Relaxed structures: Ta5Nb4Pt

The outermost plane of Nb on both faces of a (110) film of Ta5Nb4Pt was replaced by V, Zr or Hf. The film has 40 atoms in its cell. They relaxed, at the in-plane lattice that an earlier step gave it.

A (110) film of Ta5Nb4Pt, about 9 Å thick ({110} on the underlying cubic axes), relaxed in PBEsol:
40
Lattice="16.0616 0 0 0 4.6449 0 0 0 19.9643" pbc="T T F"
Nb 4.882 0 6.502
Pt 8.031 0 6.508
Nb 11.18 0 6.502
Nb 1.614 0 6.612
Nb 14.448 0 6.612
Ta 0 2.322 6.647
Ta 3.346 2.322 6.631
Ta 6.492 2.322 6.619
Ta 9.57 2.322 6.619
Ta 12.716 2.322 6.631
Ta 6.483 0 8.737
Ta 9.579 0 8.737
Ta 0 0 8.831
Ta 3.314 0 8.814
Ta 12.747 0 8.814
Nb 1.647 2.322 8.818
Nb 4.927 2.322 8.828
Nb 11.135 2.322 8.828
Nb 14.415 2.322 8.818
Pt 8.031 2.322 9.003
Pt 8.031 0 10.962
Nb 1.647 0 11.146
Nb 4.927 0 11.136
Nb 11.135 0 11.136
Nb 14.415 0 11.146
Ta 0 2.322 11.133
Ta 3.314 2.322 11.151
Ta 6.483 2.322 11.227
Ta 9.579 2.322 11.227
Ta 12.747 2.322 11.151
Ta 0 0 13.318
Ta 3.346 0 13.334
Ta 6.492 0 13.346
Ta 9.57 0 13.346
Ta 12.716 0 13.334
Nb 1.614 2.322 13.352
Nb 14.448 2.322 13.352
Nb 4.882 2.322 13.462
Pt 8.031 2.322 13.456
Nb 11.18 2.322 13.462

A (110) film of Ta5Nb4Pt, about 9 Å thick ({110} on the underlying cubic axes), relaxed in r2SCAN:
40
Lattice="16.0616 0 0 0 4.6449 0 0 0 19.9643" pbc="T T F"
Nb 4.89 0 6.447
Nb 11.171 0 6.447
Pt 8.031 0 6.461
Nb 1.613 0 6.556
Nb 14.448 0 6.556
Ta 0 2.322 6.6
Ta 3.352 2.322 6.582
Ta 6.497 2.322 6.582
Ta 9.564 2.322 6.582
Ta 12.709 2.322 6.582
Ta 6.484 0 8.72
Ta 9.578 0 8.72
Ta 0 0 8.817
Ta 3.314 0 8.799
Ta 12.748 0 8.799
Nb 1.647 2.322 8.8
Nb 4.928 2.322 8.811
Nb 11.134 2.322 8.811
Nb 14.415 2.322 8.8
Pt 8.031 2.322 9.009
Pt 8.031 0 10.955
Ta 0 2.322 11.148
Nb 1.647 0 11.164
Nb 4.928 0 11.153
Nb 11.134 0 11.153
Nb 14.415 0 11.164
Ta 3.314 2.322 11.166
Ta 6.484 2.322 11.244
Ta 9.578 2.322 11.244
Ta 12.748 2.322 11.166
Ta 0 0 13.365
Ta 3.352 0 13.382
Ta 6.497 0 13.383
Ta 9.564 0 13.383
Ta 12.709 0 13.382
Nb 1.613 2.322 13.409
Nb 14.448 2.322 13.409
Nb 4.89 2.322 13.518
Pt 8.031 2.322 13.503
Nb 11.171 2.322 13.518

A (110) film of Ta5Nb4Pt, about 9 Å thick ({110} on the underlying cubic axes), with V for the outermost Nb, relaxed in PBEsol:
40
Lattice="16.0616 0 0 0 4.6449 0 0 0 19.9608" pbc="T T F"
Pt 8.031 0 6.589
Ta 3.361 2.322 6.649
Ta 6.399 2.322 6.616
Ta 9.663 2.322 6.616
Ta 12.701 2.322 6.649
V 4.881 0 6.709
V 11.181 0 6.709
Ta 0 2.322 6.689
V 1.603 0 6.802
V 14.459 0 6.802
Ta 0 0 8.822
Ta 3.299 0 8.79
Ta 6.471 0 8.758
Ta 9.591 0 8.758
Ta 12.762 0 8.79
Nb 1.648 2.322 8.808
Nb 4.912 2.322 8.836
Nb 11.149 2.322 8.836
Nb 14.413 2.322 8.808
Pt 8.031 2.322 8.932
Pt 8.031 0 11.029
Nb 4.912 0 11.125
Nb 11.149 0 11.125
Ta 0 2.322 11.139
Nb 1.648 0 11.153
Nb 14.413 0 11.153
Ta 3.299 2.322 11.171
Ta 6.471 2.322 11.202
Ta 9.591 2.322 11.202
Ta 12.762 2.322 11.171
V 1.603 2.322 13.159
V 14.459 2.322 13.159
Ta 0 0 13.272
Ta 3.361 0 13.311
Ta 6.399 0 13.345
Ta 9.663 0 13.345
Ta 12.701 0 13.311
V 4.881 2.322 13.252
V 11.181 2.322 13.252
Pt 8.031 2.322 13.372

A (110) film of Ta5Nb4Pt, about 9 Å thick ({110} on the underlying cubic axes), with V for the outermost Nb, relaxed in r2SCAN:
40
Lattice="16.0616 0 0 0 4.6449 0 0 0 19.9608" pbc="T T F"
Pt 8.031 0 6.549
Ta 0 2.322 6.648
Ta 3.369 2.322 6.595
Ta 6.396 2.322 6.571
Ta 9.665 2.322 6.571
Ta 12.693 2.322 6.595
V 4.892 0 6.671
V 11.17 0 6.671
V 1.609 0 6.761
V 14.452 0 6.761
Ta 6.473 0 8.746
Ta 9.589 0 8.746
Ta 0 0 8.804
Ta 3.3 0 8.77
Ta 12.762 0 8.77
Nb 1.649 2.322 8.79
Nb 4.914 2.322 8.819
Nb 11.148 2.322 8.819
Nb 14.413 2.322 8.79
Pt 8.031 2.322 8.921
Pt 8.031 0 11.04
Nb 4.914 0 11.142
Nb 11.148 0 11.142
Nb 1.649 0 11.171
Nb 14.413 0 11.171
Ta 0 2.322 11.157
Ta 3.3 2.322 11.191
Ta 6.473 2.322 11.215
Ta 9.589 2.322 11.215
Ta 12.762 2.322 11.191
V 1.609 2.322 13.2
V 14.452 2.322 13.2
Ta 0 0 13.312
V 4.892 2.322 13.29
V 11.17 2.322 13.29
Ta 3.369 0 13.366
Ta 6.396 0 13.39
Ta 9.665 0 13.39
Ta 12.693 0 13.366
Pt 8.031 2.322 13.412

A (110) film of Ta5Nb4Pt, about 9 Å thick ({110} on the underlying cubic axes), with Zr for the outermost Nb, relaxed in PBEsol:
40
Lattice="16.0616 0 0 0 4.6449 0 0 0 19.9608" pbc="T T F"
Zr 1.657 0 6.348
Zr 4.901 0 6.267
Zr 11.16 0 6.267
Zr 14.405 0 6.348
Pt 8.031 0 6.378
Ta 6.605 2.322 6.644
Ta 9.456 2.322 6.644
Ta 3.349 2.322 6.682
Ta 12.713 2.322 6.682
Ta 0 2.322 6.795
Ta 6.512 0 8.705
Ta 9.549 0 8.705
Ta 0 0 8.81
Ta 3.355 0 8.812
Ta 12.707 0 8.812
Nb 1.684 2.322 8.839
Nb 4.961 2.322 8.827
Nb 11.101 2.322 8.827
Nb 14.378 2.322 8.839
Pt 8.031 2.322 9.05
Pt 8.031 0 10.911
Nb 1.684 0 11.122
Nb 4.961 0 11.134
Nb 11.101 0 11.134
Nb 14.378 0 11.122
Ta 3.355 2.322 11.149
Ta 12.707 2.322 11.149
Ta 0 2.322 11.151
Ta 6.512 2.322 11.255
Ta 9.549 2.322 11.255
Ta 0 0 13.166
Ta 3.349 0 13.279
Ta 6.605 0 13.317
Ta 9.456 0 13.317
Ta 12.713 0 13.279
Zr 1.657 2.322 13.613
Pt 8.031 2.322 13.583
Zr 14.405 2.322 13.613
Zr 4.901 2.322 13.693
Zr 11.16 2.322 13.693

A (110) film of Ta5Nb4Pt, about 9 Å thick ({110} on the underlying cubic axes), with Zr for the outermost Nb, relaxed in r2SCAN:
40
Lattice="16.0616 0 0 0 4.6449 0 0 0 19.9608" pbc="T T F"
Zr 1.662 0 6.214
Zr 4.899 0 6.161
Zr 11.162 0 6.161
Zr 14.4 0 6.214
Pt 8.031 0 6.31
Ta 3.331 2.322 6.639
Ta 6.62 2.322 6.617
Ta 9.441 2.322 6.617
Ta 12.731 2.322 6.639
Ta 0 2.322 6.774
Ta 6.511 0 8.686
Ta 9.55 0 8.686
Ta 0 0 8.772
Ta 3.361 0 8.782
Ta 12.701 0 8.782
Nb 1.688 2.322 8.834
Nb 4.962 2.322 8.809
Nb 11.1 2.322 8.809
Nb 14.374 2.322 8.834
Pt 8.031 2.322 9.059
Pt 8.031 0 10.902
Nb 1.688 0 11.127
Nb 14.374 0 11.127
Nb 4.962 0 11.151
Nb 11.1 0 11.151
Ta 0 2.322 11.189
Ta 3.361 2.322 11.179
Ta 12.701 2.322 11.179
Ta 6.511 2.322 11.275
Ta 9.55 2.322 11.275
Ta 0 0 13.187
Ta 3.331 0 13.322
Ta 6.62 0 13.344
Ta 9.441 0 13.344
Ta 12.731 0 13.322
Zr 1.662 2.322 13.747
Pt 8.031 2.322 13.651
Zr 14.4 2.322 13.747
Zr 4.899 2.322 13.8
Zr 11.162 2.322 13.8

A (110) film of Ta5Nb4Pt, about 9 Å thick ({110} on the underlying cubic axes), with Hf for the outermost Nb, relaxed in PBEsol:
40
Lattice="16.0616 0 0 0 4.6449 0 0 0 19.9608" pbc="T T F"
Hf 4.894 0 6.315
Hf 11.168 0 6.315
Hf 1.674 0 6.408
Pt 8.031 0 6.384
Hf 14.388 0 6.408
Ta 6.598 2.322 6.631
Ta 9.463 2.322 6.631
Ta 3.38 2.322 6.664
Ta 12.682 2.322 6.664
Ta 0 2.322 6.774
Ta 6.515 0 8.713
Ta 9.546 0 8.713
Ta 0 0 8.82
Ta 3.356 0 8.828
Ta 12.706 0 8.828
Nb 1.681 2.322 8.819
Nb 4.964 2.322 8.824
Nb 11.098 2.322 8.824
Nb 14.381 2.322 8.819
Pt 8.031 2.322 9.043
Pt 8.031 0 10.918
Nb 1.681 0 11.142
Nb 4.964 0 11.137
Nb 11.098 0 11.137
Nb 14.381 0 11.142
Ta 0 2.322 11.141
Ta 3.356 2.322 11.133
Ta 12.706 2.322 11.133
Ta 6.515 2.322 11.248
Ta 9.546 2.322 11.248
Ta 0 0 13.187
Ta 3.38 0 13.297
Ta 6.598 0 13.33
Ta 9.463 0 13.33
Ta 12.682 0 13.297
Hf 1.674 2.322 13.553
Hf 4.894 2.322 13.646
Pt 8.031 2.322 13.577
Hf 11.168 2.322 13.646
Hf 14.388 2.322 13.553

A (110) film of Ta5Nb4Pt, about 9 Å thick ({110} on the underlying cubic axes), with Hf for the outermost Nb, relaxed in r2SCAN:
40
Lattice="16.0616 0 0 0 4.6449 0 0 0 19.9608" pbc="T T F"
Hf 4.882 0 6.236
Hf 11.179 0 6.236
Hf 1.683 0 6.293
Pt 8.031 0 6.333
Hf 14.379 0 6.293
Ta 3.388 2.322 6.614
Ta 6.606 2.322 6.597
Ta 9.456 2.322 6.597
Ta 12.674 2.322 6.614
Ta 0 2.322 6.76
Ta 6.514 0 8.698
Ta 9.548 0 8.698
Ta 0 0 8.782
Ta 3.354 0 8.803
Ta 12.707 0 8.803
Nb 1.688 2.322 8.806
Nb 4.965 2.322 8.811
Nb 11.097 2.322 8.811
Nb 14.374 2.322 8.806
Pt 8.031 2.322 9.046
Pt 8.031 0 10.915
Nb 1.688 0 11.154
Nb 4.965 0 11.15
Nb 11.097 0 11.15
Nb 14.374 0 11.154
Ta 0 2.322 11.179
Ta 3.354 2.322 11.157
Ta 12.707 2.322 11.157
Ta 6.514 2.322 11.263
Ta 9.548 2.322 11.263
Ta 0 0 13.201
Ta 3.388 0 13.346
Ta 12.674 0 13.346
Ta 6.606 0 13.364
Ta 9.456 0 13.364
Pt 8.031 2.322 13.627
Hf 1.683 2.322 13.667
Hf 4.882 2.322 13.724
Hf 11.179 2.322 13.724
Hf 14.379 2.322 13.667
